Relaxed structures: LiMg6MnO8

In LiMg6MnO8, one O atom in 16 (next to 6 Mg) was replaced by H or Cl. All runs used one cell of 32 atoms, in which the atoms and the lattice relaxed.

H substituting for O (next to 6 Mg) in LiMg6MnO8 (P4/mmm), 1 in 16, spin-polarized, relaxed in PBEsol:
{"group": "I4mm", "cell": {"a": 5.963, "c": 16.867}, "sites": [["H", "2a", 0, 0, 0.1231], ["Li", "4b", 0, 0.5, 0.2491], ["Mg", "2a", 0, 0, 0.2549], ["Mg", "2a", 0, 0, 0.4992], ["Mg", "2a", 0, 0, 0.751], ["Mg", "2a", 0, 0, 0.9936], ["Mg", "8c", 0.2413, 0.2413, 0.6302], ["Mg", "8c", 0.2498, 0.2498, 0.3692], ["Mn", "4b", 0, 0.5, 0.0002], ["O", "2a", 0, 0, 0.3777], ["O", "2a", 0, 0, 0.6236], ["O", "2a", 0, 0, 0.8742], ["O", "4b", 0, 0.5, 0.1197], ["O", "4b", 0, 0.5, 0.3815], ["O", "8c", 0.2469, 0.2469, 0.0025], ["O", "8c", 0.2474, 0.2474, 0.2485]]}

Cl substituting for O (next to 6 Mg) in LiMg6MnO8 (P4/mmm), 1 in 16, spin-polarized, relaxed in PBEsol:
{"group": "I4mm", "cell": {"a": 6.045, "c": 17.132}, "sites": [["Cl", "2a", 0, 0, 0.1215], ["Li", "4b", 0, 0.5, 0.251], ["Mg", "2a", 0, 0, 0.2602], ["Mg", "2a", 0, 0, 0.4959], ["Mg", "2a", 0, 0, 0.755], ["Mg", "2a", 0, 0, 0.9859], ["Mg", "8c", 0.2304, 0.2304, 0.632], ["Mg", "8c", 0.2493, 0.2493, 0.3697], ["Mn", "4b", 0, 0.5, 0.4999], ["O", "2a", 0, 0, 0.3766], ["O", "2a", 0, 0, 0.6235], ["O", "2a", 0, 0, 0.873], ["O", "4b", 0, 0.5, 0.1189], ["O", "4b", 0, 0.5, 0.3818], ["O", "8c", 0.2498, 0.2498, 0.75], ["O", "8c", 0.2499, 0.2499, 0.4996]]}
